Relaxed structures: CsMnInCl6

Films of CsMnInCl6 with (11-20) faces were cut to different thicknesses. Each has the bulk's composition, and bare surfaces. The in-plane lattice was held at the bulk's, and all atoms relaxed.

CsMnInCl6 (P312), spin-polarized, relaxed in PBEsol:
{"group": "P312", "cell": {"a": 6.543, "c": 7.712}, "sites": [["Cl", "6l", 0.0026, 0.3743, 0.6867], ["Cs", "1a", 0, 0, 0], ["In", "1f", "2/3", "1/3", 0.5], ["Mn", "1d", "1/3", "2/3", 0.5]]}

CsMnInCl6 (P312), spin-polarized, relaxed in r2SCAN:
{"group": "P312", "cell": {"a": 6.587, "c": 7.87}, "sites": [["Cl", "6l", 0.3708, 0.0005, 0.6839], ["Cs", "1a", 0, 0, 0], ["In", "1f", "2/3", "1/3", 0.5], ["Mn", "1d", "1/3", "2/3", 0.5]]}

The (11-20) surface of CsMnInCl6 (P312), 6.5 Å film, spin-polarized, relaxed in HSE06:
18
Lattice="7.8345 0 0 0 11.5178 0 0 0 18.739" pbc="T T F"
Cl 5.733 8.497 6.014
Cl 5.197 3.552 6.804
Cl 3.021 11.356 7.722
In 4.784 9.64 7.836
Cl 6.351 0.114 7.856
Cs 7.385 5.878 7.862
Mn 4.497 1.819 8.122
Cl 2.895 7.923 8.231
Cl 2.118 3.051 8.802
Cl 5.717 8.81 9.937
Cl 4.94 2.165 10.508
Mn 3.338 7.578 10.617
Cs 0.449 0.119 10.877
In 3.05 3.882 10.903
Cl 1.484 5.873 10.883
Cl 4.814 5.597 11.017
Cl 2.637 9.31 11.935
Cl 2.102 2.738 12.725

The (11-20) surface of CsMnInCl6 (P312), 6.5 Å film, spin-polarized, relaxed in PBEsol:
18
Lattice="7.7124 0 0 0 11.3327 0 0 0 18.739" pbc="T T F"
Cl 5.695 8.325 6.046
Cl 5.073 3.512 6.902
Cl 6.25 0.158 7.842
Cl 2.944 11.187 7.767
In 4.723 9.479 7.853
Cs 7.189 5.812 8.017
Mn 4.399 1.786 8.163
Cl 2.859 7.751 8.241
Cl 2.036 2.987 8.792
Cl 5.676 8.653 9.947
Cl 4.853 2.085 10.498
Mn 3.313 7.453 10.576
Cs 0.523 0.146 10.722
In 2.99 3.813 10.886
Cl 1.463 5.824 10.897
Cl 4.768 5.521 10.972
Cl 2.64 9.178 11.837
Cl 2.018 2.659 12.693

The (11-20) surface of CsMnInCl6 (P312), 6.5 Å film, spin-polarized, relaxed in r2SCAN:
18
Lattice="7.8714 0 0 0 11.4096 0 0 0 18.739" pbc="T T F"
Cl 5.777 8.392 6.012
Cl 5.158 3.586 6.923
Cl 6.339 0.146 7.795
In 4.806 9.535 7.831
Cl 3.005 11.229 7.773
Cs 7.418 5.864 7.984
Mn 4.469 1.798 8.143
Cl 2.957 7.773 8.217
Cl 2.079 3.018 8.815
Cl 5.792 8.723 9.924
Cl 4.915 2.069 10.522
Mn 3.403 7.503 10.595
Cs 0.453 0.16 10.755
In 3.066 3.83 10.908
Cl 1.532 5.851 10.943
Cl 4.866 5.524 10.966
Cl 2.713 9.291 11.816
Cl 2.095 2.688 12.727

The (11-20) surface of CsMnInCl6 (P312), 9.8 Å film, spin-polarized, relaxed in HSE06:
27
Lattice="7.8345 0 0 0 11.5178 0 0 0 22.0107" pbc="T T F"
Cl 4.965 3.373 6.097
Cl 4.853 8.198 6.064
Cs 7.199 5.631 7.188
Cl 5.873 11.498 7.198
Mn 4.282 1.909 7.735
In 4.271 9.682 7.809
Cl 2.605 0.001 7.886
Cl 2.587 3.54 8.885
Cl 2.588 8.086 8.859
Cl 5.483 2.188 9.891
Cl 5.55 9.264 9.888
Cl 5.398 5.742 10.209
Cs 0 0.028 11.005
In 3.917 3.851 11.005
Mn 3.917 7.631 11.005
Cl 2.436 5.742 11.802
Cl 2.351 2.188 12.12
Cl 2.284 9.264 12.123
Cl 5.247 3.54 13.125
Cl 5.246 8.086 13.152
Cl 5.229 0.001 14.124
In 3.564 9.682 14.202
Mn 3.553 1.909 14.276
Cs 0.635 5.631 14.823
Cl 1.962 11.498 14.813
Cl 2.869 3.373 15.913
Cl 2.981 8.198 15.947

The (11-20) surface of CsMnInCl6 (P312), 9.8 Å film, spin-polarized, relaxed in PBEsol:
27
Lattice="7.7124 0 0 0 11.3327 0 0 0 22.0107" pbc="T T F"
Cl 4.781 3.281 6.127
Cl 4.754 8.039 6.097
Cl 5.767 0.009 7.224
Cs 6.938 5.523 7.218
Mn 4.174 1.874 7.784
In 4.187 9.526 7.853
Cl 2.521 0.03 7.961
Cl 2.513 3.469 8.905
Cl 2.533 7.925 8.909
Cl 5.422 2.165 9.852
Cl 5.476 9.119 9.925
Cl 5.332 5.689 10.222
Cs 0 0.045 11.005
In 3.856 3.793 11.005
Mn 3.856 7.523 11.005
Cl 2.381 5.689 11.789
Cl 2.236 9.119 12.086
Cl 2.29 2.165 12.159
Cl 5.2 3.469 13.106
Cl 5.179 7.925 13.101
Cl 5.191 0.03 14.05
Mn 3.539 1.874 14.227
In 3.526 9.526 14.158
Cl 1.945 0.009 14.787
Cs 0.774 5.523 14.793
Cl 2.931 3.281 15.883
Cl 2.959 8.039 15.913

The (11-20) surface of CsMnInCl6 (P312), 9.8 Å film, spin-polarized, relaxed in r2SCAN:
27
Lattice="7.8714 0 0 0 11.4096 0 0 0 22.0107" pbc="T T F"
Cl 4.866 8.043 6.131
Cl 4.954 3.409 6.178
Cl 5.821 11.399 7.148
Cs 7.332 5.574 7.263
Mn 4.249 1.903 7.748
In 4.246 9.58 7.825
Cl 2.574 0.012 7.949
Cl 2.554 3.521 8.906
Cl 2.568 7.974 8.885
Cl 5.467 2.126 9.883
Cl 5.531 9.22 9.913
Cl 5.404 5.699 10.169
Cs 0 0.035 11.005
In 3.936 3.811 11.005
Mn 3.936 7.562 11.005
Cl 2.468 5.699 11.842
Cl 2.404 2.126 12.128
Cl 2.341 9.22 12.097
Cl 5.317 3.521 13.105
Cl 5.303 7.974 13.126
Cl 5.298 0.012 14.061
In 3.626 9.58 14.185
Mn 3.622 1.903 14.262
Cs 0.539 5.574 14.748
Cl 2.051 11.399 14.863
Cl 2.918 3.409 15.832
Cl 3.005 8.043 15.88

The (11-20) surface of CsMnInCl6 (P312), 13.1 Å film, spin-polarized, relaxed in HSE06:
36
Lattice="7.8345 0 0 0 11.5178 0 0 0 25.2824" pbc="T T F"
Cl 5.207 8.127 6.179
Cl 5.435 3.458 6.297
Cl 6.238 11.483 7.315
Cs 7.69 5.675 7.521
Cl 2.94 0.011 7.58
Mn 4.612 1.918 7.779
In 4.563 9.671 7.833
Cl 2.64 3.363 8.826
Cl 2.661 8.248 8.824
Cl 5.568 2.171 10.029
Cl 5.68 9.243 9.973
Cl 5.296 5.734 10.096
Cs 0.498 0.021 10.242
In 3.869 3.845 10.981
Mn 3.869 7.639 11.004
Cl 2.334 5.73 11.661
Cl 2.614 9.517 12.146
Cl 2.544 2.046 12.151
Cl 5.22 3.758 13.137
Cl 5.291 7.805 13.131
Cl 5.5 11.489 13.621
Mn 3.966 1.88 14.278
In 3.966 9.604 14.301
Cs 7.336 5.78 15.04
Cl 2.539 11.493 15.186
Cl 2.155 3.484 15.309
Cl 2.267 7.93 15.253
Cl 5.174 2.489 16.458
Cl 5.195 9.122 16.457
In 3.271 3.912 17.449
Mn 3.223 7.677 17.503
Cl 4.895 5.77 17.702
Cs 0.144 11.434 17.761
Cl 1.597 5.724 17.967
Cl 2.4 9.217 18.985
Cl 2.627 2.368 19.103

The (11-20) surface of CsMnInCl6 (P312), 13.1 Å film, spin-polarized, relaxed in PBEsol:
36
Lattice="7.7124 0 0 0 11.3327 0 0 0 25.2824" pbc="T T F"
Cl 5.152 7.951 6.274
Cl 5.248 3.42 6.432
Cl 6.126 0.009 7.381
Cl 2.848 0.03 7.637
Cs 7.516 5.566 7.634
Mn 4.484 1.879 7.876
In 4.482 9.513 7.907
Cl 2.508 3.268 8.893
Cl 2.581 8.104 8.895
Cl 5.594 9.094 10.048
Cl 5.456 2.117 10.065
Cl 5.166 5.665 10.096
Cs 0.485 0.036 10.247
In 3.76 3.784 11.021
Mn 3.78 7.522 11.026
Cl 2.252 5.683 11.711
Cl 2.572 9.384 12.128
Cl 2.483 1.968 12.204
Cl 5.229 7.634 13.078
Cl 5.14 3.718 13.154
Cl 5.46 0.017 13.572
Mn 3.932 1.856 14.256
In 3.952 9.451 14.261
Cs 7.228 5.702 15.036
Cl 2.119 3.428 15.234
Cl 2.257 7.784 15.218
Cl 2.547 11.331 15.186
Cl 5.132 2.438 16.388
Cl 5.205 8.934 16.389
In 3.23 3.846 17.375
Mn 3.228 7.545 17.406
Cl 4.864 5.696 17.645
Cs 0.196 11.232 17.649
Cl 1.586 5.675 17.902
Cl 2.465 9.087 18.851
Cl 2.56 2.285 19.008

The (11-20) surface of CsMnInCl6 (P312), 13.1 Å film, spin-polarized, relaxed in r2SCAN:
36
Lattice="7.8714 0 0 0 11.4096 0 0 0 25.2824" pbc="T T F"
Cl 5.247 7.981 6.27
Cl 5.425 3.483 6.398
Cl 6.245 11.386 7.315
Cl 2.941 0.02 7.587
Cs 7.774 5.639 7.639
Mn 4.61 1.902 7.817
In 4.573 9.577 7.87
Cl 2.605 3.309 8.857
Cl 2.646 8.168 8.857
Cl 5.67 9.193 10.031
Cl 5.558 2.112 10.058
Cl 5.262 5.689 10.062
Cs 0.504 0.029 10.206
In 3.862 3.802 10.999
Mn 3.861 7.57 11.018
Cl 2.322 5.685 11.699
Cl 2.631 9.457 12.144
Cl 2.567 1.979 12.172
Cl 5.241 3.752 13.138
Cl 5.305 7.684 13.111
Cl 5.55 11.39 13.583
Mn 4.01 1.865 14.264
In 4.009 9.507 14.284
Cs 7.367 5.734 15.076
Cl 2.313 7.816 15.224
Cl 2.61 11.394 15.221
Cl 2.201 3.488 15.252
Cl 5.226 2.464 16.426
Cl 5.266 9.014 16.425
In 3.298 3.872 17.413
Mn 3.261 7.607 17.466
Cs 0.098 11.344 17.644
Cl 4.93 5.725 17.696
Cl 1.626 5.681 17.968
Cl 2.447 9.188 18.884
Cl 2.624 2.277 19.012
